Relaxed structures: Cs4HBr3

The amount of Te in Cs4HBr3 was varied, by putting it in place of one Br atom (site 1 of 2) in cells of 48, 32 and 16 atoms. In each cell the atoms and the lattice relaxed.

Cs4HBr3 (Cmmm), relaxed in LDA (Quantum ESPRESSO):
{"group": "Cmmm", "cell": {"a": 9.716, "b": 13.704, "c": 4.847}, "sites": [["Br", "2d", 0, 0, 0.5], ["Br", "4e", 0.25, 0.25, 0], ["Cs", "4g", 0.2323, 0.5, 0], ["Cs", "4j", 0, 0.2619, 0.5], ["H", "2c", 0, 0.5, 0.5]]}

Te substituting for Br (site 1 of 2) in Cs4HBr3 (Cmmm), 5.56% Te, spin-polarized, relaxed in HSE06 (our DFT code):
{"group": "C2/m", "cell": {"a": 22.694, "b": 14.406, "c": 14.408, "beta": 107.77}, "sites": [["Br", "2c", 0, 0, 0.5], ["Br", "4i", 0.1642, 0.5, 0.8356], ["Br", "4i", 0.1657, 0, 0.3309], ["Br", "8j", 0.0005, 0.2495, 0.2515], ["Br", "8j", 0.1666, 0.2502, 0.5835], ["Br", "8j", 0.168, 0.2493, 0.0842], ["Cs", "4g", 0, 0.2297, 0], ["Cs", "4h", 0, 0.2571, 0.5], ["Cs", "4i", 0.0058, 0, 0.7595], ["Cs", "4i", 0.0087, 0.5, 0.2739], ["Cs", "4i", 0.1635, 0, 0.0734], ["Cs", "4i", 0.1641, 0.5, 0.5765], ["Cs", "4i", 0.1713, 0, 0.5899], ["Cs", "4i", 0.1799, 0.5, 0.1027], ["Cs", "8j", 0.1655, 0.2432, 0.8336], ["Cs", "8j", 0.1666, 0.2604, 0.3329], ["H", "2a", 0, 0, 0], ["H", "2d", 0, 0.5, 0.5], ["H", "4i", 0.1664, 0, 0.8331], ["H", "4i", 0.1707, 0.5, 0.3418], ["Te", "2b", 0, 0.5, 0]]}

Te substituting for Br (site 1 of 2) in Cs4HBr3 (Cmmm), 5.56% Te, spin-polarized, relaxed in PBEsol (our DFT code):
{"group": "C2/m", "cell": {"a": 22.34, "b": 14.072, "c": 14.102, "beta": 108.42}, "sites": [["Br", "2b", 0, 0.5, 0], ["Br", "4i", 0.1646, 0.5, 0.8316], ["Br", "4i", 0.1677, 0, 0.3307], ["Br", "8j", 0.0004, 0.2509, 0.7513], ["Br", "8j", 0.1665, 0.2499, 0.0829], ["Br", "8j", 0.1678, 0.2512, 0.5836], ["Cs", "4g", 0, 0.2419, 0], ["Cs", "4h", 0, 0.2648, 0.5], ["Cs", "4i", 0.0041, 0, 0.7661], ["Cs", "4i", 0.006, 0.5, 0.2582], ["Cs", "4i", 0.1629, 0.5, 0.5742], ["Cs", "4i", 0.1659, 0, 0.0732], ["Cs", "4i", 0.1718, 0.5, 0.0917], ["Cs", "4i", 0.1773, 0, 0.5948], ["Cs", "8j", 0.1658, 0.2581, 0.3332], ["Cs", "8j", 0.1665, 0.2369, 0.8322], ["H", "2a", 0, 0, 0], ["H", "2d", 0, 0.5, 0.5], ["H", "4i", 0.1642, 0.5, 0.3334], ["H", "4i", 0.1716, 0, 0.8421], ["Te", "2c", 0, 0, 0.5]]}

Te substituting for Br (site 1 of 2) in Cs4HBr3 (Cmmm), 5.56% Te, spin-polarized, relaxed in r2SCAN (our DFT code):
{"group": "C2/m", "cell": {"a": 22.594, "b": 14.346, "c": 14.345, "beta": 107.81}, "sites": [["Br", "2c", 0, 0, 0.5], ["Br", "4i", 0.1644, 0.5, 0.8355], ["Br", "4i", 0.1656, 0, 0.3307], ["Br", "8j", 0.0004, 0.2495, 0.2513], ["Br", "8j", 0.1666, 0.2502, 0.5833], ["Br", "8j", 0.1678, 0.2494, 0.0838], ["Cs", "4g", 0, 0.2287, 0], ["Cs", "4h", 0, 0.2577, 0.5], ["Cs", "4i", 0.0059, 0, 0.7601], ["Cs", "4i", 0.0084, 0.5, 0.2736], ["Cs", "4i", 0.1629, 0, 0.0728], ["Cs", "4i", 0.1638, 0.5, 0.5759], ["Cs", "4i", 0.1716, 0, 0.5904], ["Cs", "4i", 0.1797, 0.5, 0.1022], ["Cs", "8j", 0.1656, 0.2426, 0.8334], ["Cs", "8j", 0.1665, 0.2613, 0.3326], ["H", "2a", 0, 0, 0], ["H", "2d", 0, 0.5, 0.5], ["H", "4i", 0.1661, 0, 0.8326], ["H", "4i", 0.1706, 0.5, 0.3418], ["Te", "2b", 0, 0.5, 0]]}

Te substituting for Br (site 1 of 2) in Cs4HBr3 (Cmmm), 8.33% Te, spin-polarized, relaxed in HSE06 (our DFT code):
{"group": "Immm", "cell": {"a": 10.299, "b": 14.429, "c": 20.193}, "sites": [["Br", "2c", 0, 0, 0.5], ["Br", "4i", 0, 0, 0.2463], ["Br", "16o", 0.2476, 0.2491, 0.3743], ["Cs", "4g", 0, 0.2704, 0], ["Cs", "4h", 0, 0.2601, 0.5], ["Cs", "8l", 0, 0.2555, 0.2482], ["Cs", "8m", 0.2201, 0.5, 0.3724], ["Cs", "8m", 0.2379, 0.5, 0.1263], ["H", "2b", 0, 0.5, 0.5], ["H", "2d", 0, 0.5, 0], ["H", "4j", 0, 0.5, 0.2503], ["Te", "2a", 0, 0, 0]]}

Te substituting for Br (site 1 of 2) in Cs4HBr3 (Cmmm), 8.33% Te, spin-polarized, relaxed in PBEsol (our DFT code):
{"group": "Immm", "cell": {"a": 9.95, "b": 14.103, "c": 20.044}, "sites": [["Br", "2c", 0, 0, 0.5], ["Br", "4i", 0, 0, 0.253], ["Br", "16o", 0.2478, 0.2487, 0.3743], ["Cs", "4g", 0, 0.2646, 0], ["Cs", "4h", 0, 0.2647, 0.5], ["Cs", "8l", 0, 0.2567, 0.2488], ["Cs", "8m", 0.2311, 0.5, 0.3704], ["Cs", "8m", 0.2376, 0.5, 0.1239], ["H", "2b", 0, 0.5, 0.5], ["H", "2d", 0, 0.5, 0], ["H", "4j", 0, 0.5, 0.2497], ["Te", "2a", 0, 0, 0]]}

Te substituting for Br (site 1 of 2) in Cs4HBr3 (Cmmm), 8.33% Te, spin-polarized, relaxed in r2SCAN (our DFT code):
{"group": "Immm", "cell": {"a": 10.247, "b": 14.37, "c": 20.102}, "sites": [["Br", "2c", 0, 0, 0.5], ["Br", "4i", 0, 0, 0.2466], ["Br", "16o", 0.2477, 0.2492, 0.3744], ["Cs", "4g", 0, 0.2713, 0], ["Cs", "4h", 0, 0.2618, 0.5], ["Cs", "8l", 0, 0.2561, 0.2483], ["Cs", "8m", 0.2204, 0.5, 0.3721], ["Cs", "8m", 0.2373, 0.5, 0.1258], ["H", "2b", 0, 0.5, 0.5], ["H", "2d", 0, 0.5, 0], ["H", "4j", 0, 0.5, 0.2495], ["Te", "2a", 0, 0, 0]]}

Te substituting for Br (site 1 of 2) in Cs4HBr3 (Cmmm), 16.7% Te, spin-polarized, relaxed in HSE06 (our DFT code) (doubtful):
{"group": "Immm", "cell": {"a": 10.264, "b": 10.267, "c": 14.401}, "sites": [["Br", "2a", 0, 0, 0], ["Br", "8k", 0.25, 0.25, 0.25], ["Cs", "4i", 0, 0, 0.2604], ["Cs", "4j", 0, 0.5, 0.2307], ["Cs", "8n", 0.2424, 0.2713, 0], ["H", "2c", 0, 0, 0.5], ["H", "2d", 0, 0.5, 0], ["Te", "2b", 0, 0.5, 0.5]]}

Te substituting for Br (site 1 of 2) in Cs4HBr3 (Cmmm), 16.7% Te, spin-polarized, relaxed in PBEsol (our DFT code):
{"group": "Immm", "cell": {"a": 9.913, "b": 10.127, "c": 14.137}, "sites": [["Br", "2d", 0, 0.5, 0], ["Br", "8k", 0.25, 0.25, 0.25], ["Cs", "4i", 0, 0, 0.2626], ["Cs", "4j", 0, 0.5, 0.2599], ["Cs", "8n", 0.2341, 0.2433, 0.5], ["H", "2b", 0, 0.5, 0.5], ["H", "2c", 0, 0, 0.5], ["Te", "2a", 0, 0, 0]]}

Te substituting for Br (site 1 of 2) in Cs4HBr3 (Cmmm), 16.7% Te, spin-polarized, relaxed in r2SCAN (our DFT code):
{"group": "Immm", "cell": {"a": 9.997, "b": 10.398, "c": 14.424}, "sites": [["Br", "2d", 0, 0.5, 0], ["Br", "8k", 0.25, 0.25, 0.25], ["Cs", "4i", 0, 0, 0.2675], ["Cs", "4j", 0, 0.5, 0.2607], ["Cs", "8n", 0.231, 0.238, 0.5], ["H", "2b", 0, 0.5, 0.5], ["H", "2c", 0, 0, 0.5], ["Te", "2a", 0, 0, 0]]}

Te substituting for Br (site 1 of 2) in Cs4HBr3 (Cmmm), 16.7% Te, spin-polarized, relaxed in LDA (Quantum ESPRESSO):
{"group": "Immm", "cell": {"a": 9.632, "b": 9.873, "c": 13.758}, "sites": [["Br", "2d", 0, 0.5, 0], ["Br", "8k", 0.25, 0.25, 0.25], ["Cs", "4i", 0, 0, 0.2654], ["Cs", "4j", 0, 0.5, 0.2617], ["Cs", "8n", 0.2299, 0.2426, 0.5], ["H", "2b", 0, 0.5, 0.5], ["H", "2c", 0, 0, 0.5], ["Te", "2a", 0, 0, 0]]}
